Ba5V4AgO15 (R-3m)

The starting structure is that of LiBa5Nb4O15 (R-3m), with Nb replaced by V, and Li replaced by Ag.

VASP relaxed the atoms and the lattice in PBE+U, with PBE PAW potentials (O, V_pv, Ag, Ba_sv_GW), a 520 eV cutoff, Gaussian smearing of 0.05 eV, U = 3.25 eV on V d and 5×5×5 k-points along the computed cell's own vectors. r2SCAN was run once at that geometry, with no U, from the same starting spins. The spins are collinear and spin–orbit coupling is left out, so no moment has an orbital part. An atom's moment is the part within a sphere round it, so the atoms' moments needn't add up to the cell's. In a test, such moments on V to Ni lay typically 0.2 to 0.4 μB from measured ordered moments. In a test, a search of spin orders like the one below ended with antiparallel spins for three in four known antiferromagnets, and with parallel ones for seven in eight ferromagnets.

Computing times, on virtual CPUs of a shared server
Method | k-points | Work | Runs | Total CPU time
PBE+U (VASP) | 5×5×5 | 1 cell of 25 atoms, relaxed | 4 | 3.7 h
r2SCAN (VASP) | 5×5×5 | 1 cell of 25 atoms, fixed geometry | 1 | 96 min
A total includes any relaxation, mostly from another method's geometry, and further runs for band edges, spin states, other properties or references, whose cells and meshes can differ.

A machine-learned potential finds that the relaxed structure, once disturbed, distorts and gains about 37 meV per atom or more. The PBE+U formation energy is against the pure elements, each relaxed by the same method but with no U on V. It includes the fitted corrections of Wang et al. (2021) that the Materials Project uses: −0.687 eV for each O and −1.700 eV for each V. In a test on known compounds, such values lay typically 0.05 eV per atom from measured enthalpies, and over 0.18 in one case of ten. It doesn't show whether the crystal is stable against other compounds.

Property | Method and value
Net spin moment of the 25-atom cell | PBE+U gives 1.00 μB, r2SCAN gives 1.01 μB
Formation energy | PBE+U gives −2.689 eV/atom
Volume | PBE+U gives 13.63 Å³ per atom

In PBE+U the state given has parallel spins, and a gap at the computed k-points. Its spins started with sizes of 3 μB on V. The crystal was first relaxed from a start with parallel spins, and one other pattern of signs was then tried at that geometry. The first state is the one given. The other had antiparallel spins that cancel, and lay 29 meV per atom of V above it. An order that wasn't tried may lie lower. The relaxation kept the symmetry of the atoms and their starting spins. Any distortions of under 0.02 Å were then averaged out.

The crystal is trigonal, R-3m (No. 166, hexagonal axes), with a = 5.723 Å, c = 36.052 Å. These and the sites are of the conventional cell, and the computed one has 25 atoms.

Element | Site | Position | Spin moment in PBE+U (μB) | Spin moment in r2SCAN (μB)
O | 18h | 0.1789, 0.3579, 0.0427 | 0.00 | 0.00
O | 18h | 0.5054, 0.0107, 0.1045 | −0.02 | −0.02
O | 9d | 0, 1/2, 1/2 | −0.04 | −0.04
V | 6c | 0, 0, 0.4003 | 0.01 | 0.04
V | 6c | 0, 0, 0.1992 | 0.61 | 0.55
Ag | 3a | 0, 0, 0 | 0.00 | 0.00
Ba | 6c | 0, 0, 0.2943 | 0.00 | 0.00
Ba | 6c | 0, 0, 0.1039 | 0.00 | 0.00
Ba | 3b | 0, 0, 1/2 | 0.00 | 0.00